Relaxed structures: CaCoO2

A uniaxial stress strained CaCoO2 along [100]. Positive strain is tensile. The atoms and the rest of the lattice relaxed, so that the only stress is the imposed one.

CaCoO2 (P4/mmm), -2% uniaxial strain along [100], spin-polarized, relaxed in PBE (VASP):
{"group": "Pmmm", "cell": {"a": 3.257, "b": 3.727, "c": 3.841}, "sites": [["Ca", "1h", 0.5, 0.5, 0.5], ["Co", "1a", 0, 0, 0], ["O", "1c", 0, 0, 0.5], ["O", "1e", 0, 0.5, 0]]}

CaCoO2 (P4/mmm), -1% uniaxial strain along [100], spin-polarized, relaxed in PBE (VASP):
{"group": "Pmmm", "cell": {"a": 3.251, "b": 3.765, "c": 3.82}, "sites": [["Ca", "1h", 0.5, 0.5, 0.5], ["Co", "1a", 0, 0, 0], ["O", "1c", 0, 0, 0.5], ["O", "1e", 0, 0.5, 0]]}

CaCoO2 (P4/mmm), +1% uniaxial strain along [100], spin-polarized, relaxed in PBE (VASP):
{"group": "Pmmm", "cell": {"a": 3.237, "b": 3.785, "c": 3.841}, "sites": [["Ca", "1h", 0.5, 0.5, 0.5], ["Co", "1a", 0, 0, 0], ["O", "1c", 0, 0, 0.5], ["O", "1e", 0, 0.5, 0]]}

CaCoO2 (P4/mmm), +2% uniaxial strain along [100], spin-polarized, relaxed in PBE (VASP):
{"group": "Pmmm", "cell": {"a": 3.232, "b": 3.765, "c": 3.879}, "sites": [["Ca", "1h", 0.5, 0.5, 0.5], ["Co", "1a", 0, 0, 0], ["O", "1c", 0, 0, 0.5], ["O", "1e", 0, 0.5, 0]]}

CaCoO2 (P4/mmm), +2% uniaxial strain along [100], other dimensions held, spin-polarized, relaxed in PBE (VASP):
{"group": "Pmmm", "cell": {"a": 3.243, "b": 3.803, "c": 3.879}, "sites": [["Ca", "1h", 0.5, 0.5, 0.5], ["Co", "1a", 0, 0, 0], ["O", "1c", 0, 0, 0.5], ["O", "1e", 0, 0.5, 0]]}
